Relaxed structures: Li2TaNbO6

Biaxial strain was applied to Li2TaNbO6 in the (0001) plane. Positive strain is tensile. The atoms and the rest of the lattice relaxed, so that the only stress is the imposed one.

Li2TaNbO6 (R3), -1.6% biaxial strain in the (0001) plane, relaxed in PBEsol (Quantum ESPRESSO):
{"group": "R3", "cell": {"a": 5.045, "c": 13.91}, "sites": [["Li", "3a", 0, 0, 0.2838], ["Li", "3a", 0, 0, 0.7809], ["Nb", "3a", 0, 0, 0.4974], ["O", "9b", 0.0417, 0.3452, 0.0639], ["O", "9b", 0.0424, 0.6971, 0.5643], ["Ta", "3a", 0, 0, 0.9969]]}

Li2TaNbO6 (R3), -0.8% biaxial strain in the (0001) plane, relaxed in PBEsol (Quantum ESPRESSO):
{"group": "R3", "cell": {"a": 5.086, "c": 13.841}, "sites": [["Li", "3a", 0, 0, 0.2201], ["Li", "3a", 0, 0, 0.7171], ["Nb", "3a", 0, 0, 0.5024], ["O", "9b", 0.0112, 0.3776, 0.2692], ["O", "9b", 0.0114, 0.6329, 0.7688], ["Ta", "3a", 0, 0, 0.0029]]}

Li2TaNbO6 (R3), +0.8% biaxial strain in the (0001) plane, relaxed in PBEsol (Quantum ESPRESSO):
{"group": "R3", "cell": {"a": 5.168, "c": 13.708}, "sites": [["Li", "3a", 0, 0, 0.2221], ["Li", "3a", 0, 0, 0.7186], ["Nb", "3a", 0, 0, 0.502], ["O", "9b", 0.0101, 0.3831, 0.2687], ["O", "9b", 0.0103, 0.6262, 0.7683], ["Ta", "3a", 0, 0, 0.0025]]}

Li2TaNbO6 (R3), +1.6% biaxial strain in the (0001) plane, relaxed in PBEsol (Quantum ESPRESSO):
{"group": "R3", "cell": {"a": 5.209, "c": 13.647}, "sites": [["Li", "3a", 0, 0, 0.2808], ["Li", "3a", 0, 0, 0.7772], ["Nb", "3a", 0, 0, 0.4982], ["O", "9b", 0.0527, 0.3429, 0.0648], ["O", "9b", 0.0539, 0.7108, 0.5652], ["Ta", "3a", 0, 0, 0.9976]]}

Li2TaNbO6 (R3), +1.6% biaxial strain in the (0001) plane, other dimensions held, relaxed in PBEsol (Quantum ESPRESSO):
{"group": "R3", "cell": {"a": 5.209, "c": 13.773}, "sites": [["Li", "3a", 0, 0, 0.2818], ["Li", "3a", 0, 0, 0.7779], ["Nb", "3a", 0, 0, 0.4982], ["O", "9b", 0.0538, 0.3426, 0.0645], ["O", "9b", 0.0552, 0.7124, 0.5649], ["Ta", "3a", 0, 0, 0.9976]]}
